AsN2F5 (Immm)

AsN2F5 was modelled from SbN2F5 (C2/m) by replacing Sb by As.

How was it computed?
Structure relaxed by r2SCAN+D3(BJ) in our DFT code. Also run on that structure: the hybrid DSH+SOC (our DFT code). Relaxed separately: the hybrid HSE06+D3(BJ) (our DFT code) and rVV10 (our DFT code).

Computing times, on virtual CPUs of a shared AMD EPYC server
Method | k-points | One run
r2SCAN+D3(BJ) (our DFT code) | 7×7×7 | 34 s on 1 CPU
rVV10 (our DFT code) | 7×7×7 | 25 s on 1 CPU
r2SCAN (VASP) | 7×7×7 | not given
TASK (VASP) | 7×7×7 | not given
DSH+SOC (our DFT code) | 4×4×4 | 5.7 min on 2 CPUs
HSE06+D3(BJ) (our DFT code) | 4×4×4 | 41 s on 1 CPU
One run is the wall time to compute the 8-atom cell from scratch, at fixed geometry with those k-points, plus any analysis of its bands, orbitals and charges, which differs between methods. One run of DSH+SOC (our DFT code) leaves out the run for its permittivity. Semilocal runs correct the energies, forces and stresses of HSE06+D3(BJ) (our DFT code) for a coarse k-mesh, and a single run's time leaves them out.

A machine-learned potential finds that this structure, once disturbed, distorts and gains at least 16 meV per atom. HSE06+D3(BJ) (our DFT code): In tests on layered crystals, this functional made a layer's own lattice about 1% too small, and put the layers about 3% too close. DSH is the doubly screened hybrid on PBE, with full exact exchange at short range, a share 1/ε∞ at long range, and a range that follows from the valence electrons' density. By the cell's electronic permittivity in r2SCAN, 1/ε∞ is 53.5%. The HSE06+D3(BJ) k-mesh is coarse, which can put its gap about 0.05 eV off.

Where are the atoms?
data_AsN2F5
_symmetry_space_group_name_H-M 'Immm'
_symmetry_Int_Tables_number 71
_cell_length_a 3.779
_cell_length_b 7.821
_cell_length_c 8.468
_cell_angle_alpha 90
_cell_angle_beta 90
_cell_angle_gamma 90
loop_
_atom_site_label
_atom_site_fract_x
_atom_site_fract_y
_atom_site_fract_z
N1 0 0.0699 0.5
F1 0.5 0 0
F2 0 0.1527 0.1418
As1 0 0 0

As has 6 F at 1.69 to 1.89 Å.

What does the calculation predict?
Property | r2SCAN+D3(BJ) | HSE06+D3(BJ) | rVV10 | DSH+SOC
Band gap (eV) | 5.32 | 6.94 | 3.65 | 11.42
Formation energy (eV/atom) | −1.645 | −1.578 | −1.516 | n/a
Volume per atom (Å³) | 15.64 | 16.48 | 15.72 | n/a
Bulk modulus (GPa) | n/a | 12 | 14 | n/a
Harmonic-mean electron mass (m_e) | 1.415 | 1.365 | 1.435 | n/a
Shear modulus (GPa) | n/a | 6 | 7 | n/a
Highest TO phonon at Γ (cm⁻¹) | 2419 | 2477 | 2321 | n/a

In r2SCAN+D3(BJ) the gap is indirect; the valence edge is mainly N p, N s and F p; the conduction edge is mainly As s and F p.

What is known of its stability?
At 0 K, r2SCAN+D3(BJ) finds it unstable, with imaginary vibration at the zone centre (down to 84i cm⁻¹).